Crystal record: AlNO4 (P3221)

This crystal was derived from AlPO4 (P3221) by replacing P by N.

The geometry is from PBE (Quantum ESPRESSO, 45 Ry cutoff) under symmetry constraints. Single-point runs followed with the hybrid HSE06 (VASP). Values from the machine-learned potential SevenNet-l3i5 follow a separate relaxation.

Computing times, on virtual CPUs of a shared server
Method | k-points | One run
PBE (Quantum ESPRESSO) | 6×6×2 | 92 s on 2 CPUs
HSE06 (VASP) | 3×3×1 | not given
SevenNet-l3i5 | n/a | 1.5 s on 1 CPU
One run is the wall time to compute the 18-atom cell from scratch, at fixed geometry with those k-points, plus any analysis of its bands, orbitals and charges, which differs between methods.

The crystal is trigonal (P3221). Its primitive cell in extended XYZ format, in Å:
18
Lattice="4.4923 0 0 -2.2461 3.8904 0 0 0 10.5686" pbc="T T T"
O -0.963 2.805 2.025
O 0.298 1.654 9.071
O 0.665 3.321 5.548
O 1.283 1.085 1.498
O 2.544 2.236 5.021
O 2.911 0.569 8.543
O 2.887 0.233 2.866
O 2.847 2.384 9.911
O 1.004 1.274 6.389
O 0.641 3.658 0.657
O 0.601 1.506 4.18
O -1.242 2.617 7.703
Al 2.094 0 7.046
Al -1.047 1.814 3.523
Al 1.199 2.077 0
N 2.103 0 1.761
N -1.051 1.821 8.807
N 1.195 2.069 5.284

Al has 4 O at 1.80 Å; N has 4 O at 1.37 to 1.38 Å.

Property | Method and value
Band gap (eV) | PBE gives 5.32, HSE06 gives 7.40
Formation energy (eV/atom) | PBE gives −0.940, SevenNet-l3i5 gives −1.002
Volume per atom (Å³) | PBE gives 10.26, SevenNet-l3i5 gives 10.70
Bulk modulus (GPa) | SevenNet-l3i5 gives 72
Harmonic-mean electron mass (m_e) | PBE gives 0.575

In PBE the gap is indirect; the valence edge is mainly O p; the conduction edge is mainly Al s and O s.

At 0 K, SevenNet-l3i5 finds no imaginary vibration in a supercell of 72 atoms.